Computed properties of Sc2PtAg (P4/mmm)

This crystal was derived from Y2PtAg (P4/mmm) by replacing Y by Sc.

Method
r2SCAN: meta-GGA DFT (our DFT code), gave the structure
PBEsol: plane-wave DFT (our DFT code), relaxed for itself

Computing times, on virtual CPUs of a shared AMD EPYC server
Method | k-points | One run
r2SCAN (our DFT code) | 11×11×5 | 27 s on 1 CPU
PBEsol (our DFT code) | 11×11×5 | 19 s on 1 CPU
TM (VASP) | 11×11×5 | not given
SCAN (GPAW) | 11×11×5 | not given
HSE06 (our DFT code) | 9×9×4 | 44 s on 2 CPUs
HISS (our DFT code) | 9×9×4 | 46 s on 2 CPUs
One run is the wall time to compute the 4-atom cell from scratch, at fixed geometry with those k-points, plus any analysis of its bands, orbitals and charges, which differs between methods.

The plasma energy is the unscreened one, from the bands' slopes on the Fermi surface, which was sampled on a fine grid of its own, and not on the k-mesh. It is not the plasmon's energy, which is shifted by transitions between bands. Among metals that have been measured, Drude fits to optical data mostly come within 10% of such values for simple and noble metals. They are up to about 40% lower for transition metals and their compounds, and lower still for strongly correlated ones. The mean over directions is a root mean square. Spin-orbit coupling can matter with Pt: in tests on metals with 5d elements, it lowered the plasma energy by 5% typically and 17% at most. The product ρλ of resistivity and mean free path follows from the Fermi surface alone, which was sampled on a fine grid of its own, and not on the k-mesh. It assumes one mean free path λ for all electrons, and gives neither ρ nor λ by itself. The smaller it is, the less resistivity a thin film's or wire's surfaces add. As a guide to real films it is rough: among metals that have been measured, fits to resistivity against thickness match it for some, and are larger for most, at times tenfold. The mean over directions is a harmonic one. Spin-orbit coupling can matter with Pt: in tests on W and Pt, it raised ρλ by 10 to 25%.

Structure
Tetragonal, P4/mmm (No. 123), with a = 3.347 Å, c = 6.686 Å
Sc 2g (0, 0, 0.237)
Ag 1d (1/2, 1/2, 1/2)
Pt 1c (1/2, 1/2, 0)

Properties
Method | Formation energy (eV/atom) | Volume per atom (Å³) | Drude plasma energy (mean over directions), in eV | Resistivity times mean free path, ρλ (mean over directions), in 10⁻¹⁶ Ω m²
r2SCAN | −0.827 | 18.73 | 5.99 | 8.62
PBEsol | −0.776 | 18.26 | 5.84 | 8.44

It has no band gap in r2SCAN. It has none in HSE06 or HISS either.

Stability
At 0 K, PBEsol finds an imaginary vibration in a supercell of 128 atoms, which may only come from too few k-points.